Relaxed structures: Sb4Se3S3

Biaxial strain was applied to Sb4Se3S3 in the (010) plane. Positive strain is tensile. Indices refer to the conventional cell of the ordered crystal (Pmn21). The atoms and the rest of the lattice relaxed, so that the only stress is the imposed one.

Sb4Se3S3 (Pmn21), -0.8% biaxial strain in the (010) plane, relaxed in PBE+D3(BJ) (VASP):
{"group": "Pmn2_1", "cell": {"a": 3.885, "b": 11.573, "c": 11.046}, "sites": [["S", "2a", 0, 0.047, 0.3105], ["S", "2a", 0, 0.2108, 0.624], ["S", "2a", 0, 0.3671, 0.9428], ["Sb", "2a", 0, 0.2256, 0.1723], ["Sb", "2a", 0, 0.4112, 0.5383], ["Sb", "2a", 0, 0.7318, 0.3296], ["Sb", "2a", 0, 0.8921, 0.9652], ["Se", "2a", 0, 0.528, 0.2042], ["Se", "2a", 0, 0.6862, 0.862], ["Se", "2a", 0, 0.8883, 0.551]]}

Sb4Se3S3 (Pmn21), -1.6% biaxial strain in the (010) plane, relaxed in PBE+D3(BJ) (VASP):
{"group": "Pmn2_1", "cell": {"a": 3.854, "b": 11.681, "c": 10.957}, "sites": [["S", "2a", 0, 0.0474, 0.3098], ["S", "2a", 0, 0.2129, 0.6256], ["S", "2a", 0, 0.3684, 0.9451], ["Sb", "2a", 0, 0.2253, 0.1709], ["Sb", "2a", 0, 0.4116, 0.538], ["Sb", "2a", 0, 0.7301, 0.3294], ["Sb", "2a", 0, 0.8916, 0.9655], ["Se", "2a", 0, 0.5271, 0.2055], ["Se", "2a", 0, 0.6873, 0.8614], ["Se", "2a", 0, 0.889, 0.5489]]}

Sb4Se3S3 (Pmn21), -2.4% biaxial strain in the (010) plane, relaxed in PBE+D3(BJ) (VASP):
{"group": "Pmn2_1", "cell": {"a": 3.822, "b": 11.803, "c": 10.867}, "sites": [["S", "2a", 0, 0.0479, 0.3092], ["S", "2a", 0, 0.2153, 0.6269], ["S", "2a", 0, 0.3697, 0.9476], ["Sb", "2a", 0, 0.2247, 0.1695], ["Sb", "2a", 0, 0.4121, 0.5376], ["Sb", "2a", 0, 0.7282, 0.3292], ["Sb", "2a", 0, 0.891, 0.966], ["Se", "2a", 0, 0.5262, 0.2068], ["Se", "2a", 0, 0.6886, 0.8609], ["Se", "2a", 0, 0.8896, 0.5464]]}

Sb4Se3S3 (Pmn21), -2.4% biaxial strain in the (010) plane, other dimensions held, relaxed in PBE+D3(BJ) (VASP):
{"group": "Pmn2_1", "cell": {"a": 3.822, "b": 11.478, "c": 10.867}, "sites": [["S", "2a", 0, 0.0443, 0.307], ["S", "2a", 0, 0.211, 0.6261], ["S", "2a", 0, 0.3686, 0.9447], ["Sb", "2a", 0, 0.229, 0.171], ["Sb", "2a", 0, 0.4143, 0.5387], ["Sb", "2a", 0, 0.7347, 0.3288], ["Sb", "2a", 0, 0.8956, 0.9649], ["Se", "2a", 0, 0.5253, 0.2078], ["Se", "2a", 0, 0.6865, 0.8616], ["Se", "2a", 0, 0.8899, 0.5495]]}
